Sr3VRu2O9 (P63/mmc)

The starting structure is that of Ba3MgRu2O9 (P63/mmc), with Mg replaced by V, and Ba replaced by Sr.

Method
VASP relaxed the atoms and the lattice in PBE+U, with PBE PAW potentials (O, V_pv, Sr_sv, Ru_pv), a 520 eV cutoff, Gaussian smearing of 0.05 eV, U = 3.25 eV on V d and 5×5×2 k-points along the computed cell's own vectors. r2SCAN was run once at that geometry, with no U, from the same starting spins. The spins are collinear and spin–orbit coupling is left out, so no moment has an orbital part. An atom's moment is the part within a sphere round it, so the atoms' moments needn't add up to the cell's. In a test, such moments on V to Ni lay typically 0.2 to 0.4 μB from measured ordered moments. In a test, a search of spin orders like the one below ended with antiparallel spins for three in four known antiferromagnets, and with parallel ones for seven in eight ferromagnets.

Computing times, on virtual CPUs of a shared Intel Xeon server
Method | k-points | Work | Runs | Total CPU time
PBE+U (VASP) | 5×5×2 | 1 cell of 30 atoms, relaxed | 7 | 9.5 h
r2SCAN (VASP) | 5×5×2 | 1 cell of 30 atoms, fixed geometry | 1 | 2.2 h
A total includes any relaxation, mostly from another method's geometry, and further runs for band edges, spin states, other properties or references, whose cells and meshes can differ.

A machine-learned potential finds that the relaxed structure, once disturbed, distorts and gains about 6 meV per atom or more. In a metal, r2SCAN tends to overstate moments. The PBE+U formation energy is against the pure elements, each relaxed by the same method but with no U on V. It includes the fitted corrections of Wang et al. (2021) that the Materials Project uses: −0.687 eV for each O and −1.700 eV for each V. In a test on known compounds, such values lay typically 0.05 eV per atom from measured enthalpies, and over 0.18 in one case of ten. It doesn't show whether the crystal is stable against other compounds.

Results
Property | Method and value
Net spin moment of the 30-atom cell | PBE+U gives 0.00 μB, r2SCAN gives 0.00 μB
Formation energy | PBE+U gives −2.453 eV/atom
Volume | PBE+U gives 12.48 Å³ per atom

In PBE+U the state given has antiparallel spins that cancel, and no gap or one of under 0.1 eV. Its spins started with sizes of 3 μB on V. The crystal was first relaxed from a start with parallel spins, and one other pattern of signs was then tried at that geometry. That lay 26 meV per atom of V below the first state, so it was relaxed in its turn and is the one given. The first had no atom with a moment of 0.1 μB or more, with a net moment of 0.12 μB for this cell. An order that wasn't tried may lie lower. The relaxation kept the symmetry of the atoms and their starting spins. Any distortions of under 0.02 Å were then averaged out. r2SCAN reached another spin state than PBE+U did.

Structure
The crystal is hexagonal (P63/mmc). Its 30-atom cell in JSON:
{"lattice_angstrom": [[5.5921, 0.0, 0.0], [-2.7961, 4.8429, 0.0], [0.0, 0.0, 13.8294]], "species": ["O", "O", "O", "O", "O", "O", "O", "O", "O", "O", "O", "O", "O", "O", "O", "O", "O", "O", "V", "V", "Sr", "Sr", "Sr", "Sr", "Sr", "Sr", "Ru", "Ru", "Ru", "Ru"], "fractional": [[0.6725, 0.8362, 0.9199], [0.1638, 0.8362, 0.9199], [0.1638, 0.3275, 0.9199], [0.8362, 0.6725, 0.4199], [0.8362, 0.6725, 0.0801], [0.3275, 0.1638, 0.4199], [0.8362, 0.1638, 0.4199], [0.1638, 0.8362, 0.5801], [0.6725, 0.8362, 0.5801], [0.3275, 0.1638, 0.0801], [0.8362, 0.1638, 0.0801], [0.1638, 0.3275, 0.5801], [0.4969, 0.9938, 0.75], [0.5031, 0.4969, 0.25], [0.9938, 0.4969, 0.25], [0.0062, 0.5031, 0.75], [0.4969, 0.5031, 0.75], [0.5031, 0.0062, 0.25], [0.0, 0.0, 0.5], [0.0, 0.0, 0.0], [0.6667, 0.3333, 0.9075], [0.3333, 0.6667, 0.4075], [0.3333, 0.6667, 0.0925], [0.6667, 0.3333, 0.5925], [0.0, 0.0, 0.25], [0.0, 0.0, 0.75], [0.3333, 0.6667, 0.8406], [0.6667, 0.3333, 0.3406], [0.3333, 0.6667, 0.6594], [0.6667, 0.3333, 0.1594]]}

Spin moments in μB, in the same order of atoms:
PBE+U: 0.10 0.10 0.10 −0.10 0.10 −0.10 −0.10 −0.10 −0.10 0.10 0.10 −0.10 0.00 0.00 0.00 0.00 0.00 0.00 0.97 −0.97 0.00 0.00 0.00 0.00 0.00 0.00 0.83 −0.83 −0.83 0.83
r2SCAN: 0.00 0.00 0.00 0.00 0.00 0.00 0.00 0.00 0.00 0.00 0.00 0.00 0.00 0.00 0.00 0.00 0.00 0.00 0.00 0.00 0.00 0.00 0.00 0.00 0.00 0.00 0.00 0.00 0.00 0.00